Orthorhombic V2W2N3 from first principles

V2W2N3 was modelled from Nb2W2N3 (Imm2; itself made from Nb4N3 by substitution) by replacing Nb by V.

PBE: plane-wave DFT (Quantum ESPRESSO), gave the structure
PET-OMAD-S: machine-learned potential, relaxed for itself

Computing times, on virtual CPUs of a shared server
Method | k-points | One run
PBE (Quantum ESPRESSO) | 11×11×11 | 3.7 min on 8 CPUs
PET-OMAD-S | n/a | under 1 s on 1 CPU
One run is the wall time to compute the 7-atom cell from scratch, at fixed geometry with those k-points, plus any analysis of its bands, orbitals and charges, which differs between methods.

The density of states is a broadened average over interpolated bands, and can be 20% or more from the value at the Fermi level itself.

The crystal is orthorhombic (Imm2). Its primitive cell in POSCAR format:
V2W2N3
1.0
-2.0875 2.0694 4.2318
2.0875 -2.0694 4.2318
2.0875 2.0694 -4.2318
N V W
3 2 2
Direct
0.7612 0.2612 0.5
0.2683 0.7683 0.5
0.9878 0.9878 0
0.5143 0.0143 0.5
0.2337 0.2337 0
0.7233 0.7233 0
0.0114 0.5114 0.5

Property | PBE | PET-OMAD-S
Formation energy (eV/atom) | −0.551 | −0.715
Volume per atom (Å³) | 10.45 | 10.17
Density of states at E_F (states/eV per atom) | 0.58 | n/a

It has no band gap in PBE, and the states at the Fermi level are mainly V d and W d.

At 0 K, PET-OMAD-S finds it unstable, with imaginary vibration at the zone centre (down to 84i cm⁻¹).